Crystal record: HfZrAl4 (F-43m)

The starting structure is a calculated one from the Alexandria database (agm001170568).

How was it computed?
We optimised the atoms and lattice with plane-wave r2SCAN in our DFT code, keeping the symmetry. For comparison we relaxed it with the hybrid HSE06 (our DFT code).

Computing times, on virtual CPUs of a shared AMD EPYC server
Method | k-points | One run
r2SCAN (our DFT code) | 9×9×9 | 29 s on 1 CPU
MS-B86bl (VASP) | 9×9×9 | not given
SCAN (VASP) | 9×9×9 | not given
HSE06 (our DFT code) | 7×7×7 | 38 s on 4 CPUs
One run is the wall time to compute the 6-atom cell from scratch, at fixed geometry with those k-points, plus any analysis of its bands, orbitals and charges, which differs between methods.

The plasma energy is the unscreened one, from the bands' slopes on the Fermi surface, which was sampled on a fine grid of its own, and not on the k-mesh. It is not the plasmon's energy, which is shifted by transitions between bands. Among metals that have been measured, Drude fits to optical data mostly come within 10% of such values for simple and noble metals. They are up to about 40% lower for transition metals and their compounds, and lower still for strongly correlated ones. Spin-orbit coupling can matter with Hf: in tests on metals with 5d elements, it lowered the plasma energy by 5% typically and 17% at most. The product ρλ of resistivity and mean free path follows from the Fermi surface alone, which was sampled on a fine grid of its own, and not on the k-mesh. It assumes one mean free path λ for all electrons, and gives neither ρ nor λ by itself. The smaller it is, the less resistivity a thin film's or wire's surfaces add. As a guide to real films it is rough: among metals that have been measured, fits to resistivity against thickness match it for some, and are larger for most, at times tenfold. Spin-orbit coupling can matter with Hf: in tests on W and Pt, it raised ρλ by 10 to 25%. HSE06 tends to make a metal's bands too wide and its moments too large, so a GGA is often nearer to measurement.

What does the calculation predict?
Formation energy (eV/atom): r2SCAN gives −0.560, HSE06 gives −0.551
Volume per atom (Å³): r2SCAN gives 17.34, HSE06 gives 17.38
Drude plasma energy (mean over directions), in eV: r2SCAN gives 1.58
Resistivity times mean free path, ρλ (mean over directions), in 10⁻¹⁶ Ω m²: r2SCAN gives 70.3

It has no band gap in r2SCAN, and the states at the Fermi level are mainly Zr d and Hf d. It has none in HSE06 either.

What is known of its stability?
At 0 K, r2SCAN finds no imaginary vibration in a supercell of 48 atoms.

Where are the atoms?
data_HfZrAl4
_symmetry_space_group_name_H-M 'F-43m'
_symmetry_Int_Tables_number 216
_cell_length_a 7.467
_cell_length_b 7.467
_cell_length_c 7.467
_cell_angle_alpha 90
_cell_angle_beta 90
_cell_angle_gamma 90
loop_
_atom_site_label
_atom_site_fract_x
_atom_site_fract_y
_atom_site_fract_z
Al1 0.1251 0.1251 0.6251
Zr1 0.25 0.25 0.25
Hf1 0 0 0